Relaxed structures: ScNbN2I2

A uniaxial stress strained ScNbN2I2 along [0001]. Positive strain is tensile. Indices refer to the conventional cell of the ordered crystal (P-6m2). The atoms and the rest of the lattice relaxed, so that the only stress is the imposed one.

ScNbN2I2 (P-6m2), -0.5% uniaxial strain along [0001], relaxed in PBE+D3(BJ) (VASP):
{"group": "P-6m2", "cell": {"a": 3.548, "c": 10.629}, "sites": [["I", "2h", "1/3", "2/3", 0.1862], ["N", "2g", 0, 0, 0.4309], ["Nb", "1d", "1/3", "2/3", 0.5], ["Sc", "1a", 0, 0, 0]]}

ScNbN2I2 (P-6m2), -1% uniaxial strain along [0001], relaxed in PBE+D3(BJ) (VASP):
{"group": "P-6m2", "cell": {"a": 3.55, "c": 10.576}, "sites": [["I", "2h", "1/3", "2/3", 0.1867], ["N", "2g", 0, 0, 0.4307], ["Nb", "1d", "1/3", "2/3", 0.5], ["Sc", "1a", 0, 0, 0]]}

ScNbN2I2 (P-6m2), -1.5% uniaxial strain along [0001], relaxed in PBE+D3(BJ) (VASP):
{"group": "P-6m2", "cell": {"a": 3.553, "c": 10.523}, "sites": [["I", "2h", "1/3", "2/3", 0.1873], ["N", "2g", 0, 0, 0.4304], ["Nb", "1d", "1/3", "2/3", 0.5], ["Sc", "1a", 0, 0, 0]]}

ScNbN2I2 (P-6m2), -1.5% uniaxial strain along [0001], other dimensions held, relaxed in PBE+D3(BJ) (VASP):
{"group": "P-6m2", "cell": {"a": 3.546, "c": 10.523}, "sites": [["I", "2h", "1/3", "2/3", 0.1874], ["N", "2g", 0, 0, 0.4303], ["Nb", "1d", "1/3", "2/3", 0.5], ["Sc", "1a", 0, 0, 0]]}
